Relaxed structures: ScRh6AsP3

In ScRh6AsP3, every Rh atom was replaced by Co, Ni or Ir. Each began in the structure of ScRh6AsP3, and the atoms and the lattice relaxed within its symmetry.

ScNi6AsP3 (P-6), held on the lattice of ScRh6AsP3, relaxed in PBE (Quantum ESPRESSO):
{"group": "P-6", "cell": {"a": 7.096, "c": 3.712}, "sites": [["As", "1e", "2/3", "1/3", 0], ["Ni", "3j", 0.0831, 0.5932, 0], ["Ni", "3k", 0.3795, 0.1762, 0.5], ["P", "3k", 0.1693, 0.8138, 0.5], ["Sc", "1a", 0, 0, 0]]}
